Relaxed structures: SnHf5N8

Biaxial strain was applied to SnHf5N8 in the (0001) plane. Positive strain is tensile. Indices refer to the conventional cell of the ordered crystal (R-3m). On the cubic axes of the simpler crystal in which Hf and Sn aren't told apart, (0001) is of the type {111}. The atoms and the rest of the lattice relaxed, so that the only stress is the imposed one.

SnHf5N8 (R-3m), -1% biaxial strain in the (0001) plane, relaxed in PBE (VASP):
{"group": "R-3m", "cell": {"a": 6.39, "c": 15.722}, "sites": [["Hf", "6c", 0, 0, 0.1264], ["Hf", "9e", 0, 0.5, 0], ["N", "6c", 0, 0, 0.258], ["N", "18h", 0.0174, 0.5087, 0.2536], ["Sn", "3b", 0, 0, 0.5]]}

SnHf5N8 (R-3m), -2% biaxial strain in the (0001) plane, relaxed in PBE (VASP):
{"group": "R-3m", "cell": {"a": 6.326, "c": 15.851}, "sites": [["Hf", "6c", 0, 0, 0.1275], ["Hf", "9e", 0, 0.5, 0], ["N", "6c", 0, 0, 0.2583], ["N", "18h", 0.0172, 0.5086, 0.2534], ["Sn", "3b", 0, 0, 0.5]]}

SnHf5N8 (R-3m), -3% biaxial strain in the (0001) plane, relaxed in PBE (VASP):
{"group": "R-3m", "cell": {"a": 6.261, "c": 15.98}, "sites": [["Hf", "6c", 0, 0, 0.1287], ["Hf", "9e", 0, 0.5, 0], ["N", "6c", 0, 0, 0.2587], ["N", "18h", 0.0169, 0.5085, 0.2532], ["Sn", "3b", 0, 0, 0.5]]}

SnHf5N8 (R-3m), -3% biaxial strain in the (0001) plane, other dimensions held, relaxed in PBE (VASP):
{"group": "R-3m", "cell": {"a": 6.261, "c": 15.596}, "sites": [["Hf", "6c", 0, 0, 0.1273], ["Hf", "9e", 0, 0.5, 0], ["N", "6c", 0, 0, 0.2582], ["N", "18h", 0.0174, 0.5087, 0.2532], ["Sn", "3b", 0, 0, 0.5]]}
